Relaxed structures: TiMo3N4

Biaxial strain was applied to TiMo3N4 in the (001) plane. Positive strain is tensile. Indices refer to the conventional cell of the ordered crystal (P2/m). On the hexagonal axes of the simpler crystal in which Ti and Mo aren't told apart, (001) is of the type {0001}. The atoms and the rest of the lattice relaxed, so that the only stress is the imposed one.

TiMo3N4 (P2/m), -0.8% biaxial strain in the (001) plane, relaxed in r2SCAN (VASP):
{"group": "P2/m", "cell": {"a": 4.894, "b": 2.834, "c": 5.644, "beta": 90.13}, "sites": [["Mo", "1a", 0, 0, 0], ["Mo", "1c", 0, 0, 0.5], ["Mo", "1h", 0.5, 0.5, 0.5], ["N", "2m", 0.3364, 0, 0.7566], ["N", "2n", 0.1686, 0.5, 0.2472], ["Ti", "1e", 0.5, 0.5, 0]]}

TiMo3N4 (P2/m), -0.8% biaxial strain in the (001) plane, relaxed in PBEsol (Quantum ESPRESSO):
{"group": "P2/m", "cell": {"a": 4.851, "b": 2.807, "c": 5.608, "beta": 90.07}, "sites": [["Mo", "1a", 0, 0, 0], ["Mo", "1c", 0, 0, 0.5], ["Mo", "1h", 0.5, 0.5, 0.5], ["N", "2m", 0.3357, 0, 0.7548], ["N", "2n", 0.1684, 0.5, 0.2478], ["Ti", "1e", 0.5, 0.5, 0]]}

TiMo3N4 (P2/m), +0.8% biaxial strain in the (001) plane, relaxed in r2SCAN (VASP):
{"group": "P2/m", "cell": {"a": 4.973, "b": 2.88, "c": 5.6, "beta": 90.16}, "sites": [["Mo", "1a", 0, 0, 0], ["Mo", "1c", 0, 0, 0.5], ["Mo", "1h", 0.5, 0.5, 0.5], ["N", "2m", 0.3363, 0, 0.7568], ["N", "2n", 0.1686, 0.5, 0.247], ["Ti", "1e", 0.5, 0.5, 0]]}

TiMo3N4 (P2/m), +0.8% biaxial strain in the (001) plane, relaxed in PBEsol (Quantum ESPRESSO):
{"group": "P2/m", "cell": {"a": 4.929, "b": 2.852, "c": 5.565, "beta": 90.09}, "sites": [["Mo", "1a", 0, 0, 0], ["Mo", "1c", 0, 0, 0.5], ["Mo", "1h", 0.5, 0.5, 0.5], ["N", "2m", 0.3354, 0, 0.755], ["N", "2n", 0.1684, 0.5, 0.2478], ["Ti", "1e", 0.5, 0.5, 0]]}

TiMo3N4 (P2/m), +1.6% biaxial strain in the (001) plane, relaxed in r2SCAN (VASP):
{"group": "P2/m", "cell": {"a": 5.012, "b": 2.903, "c": 5.577, "beta": 90.18}, "sites": [["Mo", "1a", 0, 0, 0], ["Mo", "1c", 0, 0, 0.5], ["Mo", "1h", 0.5, 0.5, 0.5], ["N", "2m", 0.3362, 0, 0.7569], ["N", "2n", 0.1686, 0.5, 0.247], ["Ti", "1e", 0.5, 0.5, 0]]}

TiMo3N4 (P2/m), +1.6% biaxial strain in the (001) plane, relaxed in PBEsol (Quantum ESPRESSO):
{"group": "P2/m", "cell": {"a": 4.968, "b": 2.875, "c": 5.544, "beta": 90.1}, "sites": [["Mo", "1a", 0, 0, 0], ["Mo", "1c", 0, 0, 0.5], ["Mo", "1h", 0.5, 0.5, 0.5], ["N", "2m", 0.3352, 0, 0.755], ["N", "2n", 0.1684, 0.5, 0.2478], ["Ti", "1e", 0.5, 0.5, 0]]}

TiMo3N4 (P2/m), +1.6% biaxial strain in the (001) plane, other dimensions held, relaxed in r2SCAN (VASP):
{"group": "P2/m", "cell": {"a": 5.012, "b": 2.903, "c": 5.623, "beta": 90.14}, "sites": [["Mo", "1a", 0, 0, 0], ["Mo", "1c", 0, 0, 0.5], ["Mo", "1h", 0.5, 0.5, 0.5], ["N", "2m", 0.3361, 0, 0.7568], ["N", "2n", 0.1685, 0.5, 0.2471], ["Ti", "1e", 0.5, 0.5, 0]]}

TiMo3N4 (P2/m), +1.6% biaxial strain in the (001) plane, other dimensions held, relaxed in PBEsol (Quantum ESPRESSO):
{"group": "P2/m", "cell": {"a": 4.968, "b": 2.875, "c": 5.586, "beta": 90.08}, "sites": [["Mo", "1a", 0, 0, 0], ["Mo", "1c", 0, 0, 0.5], ["Mo", "1h", 0.5, 0.5, 0.5], ["N", "2m", 0.3351, 0, 0.7548], ["N", "2n", 0.1682, 0.5, 0.2479], ["Ti", "1e", 0.5, 0.5, 0]]}
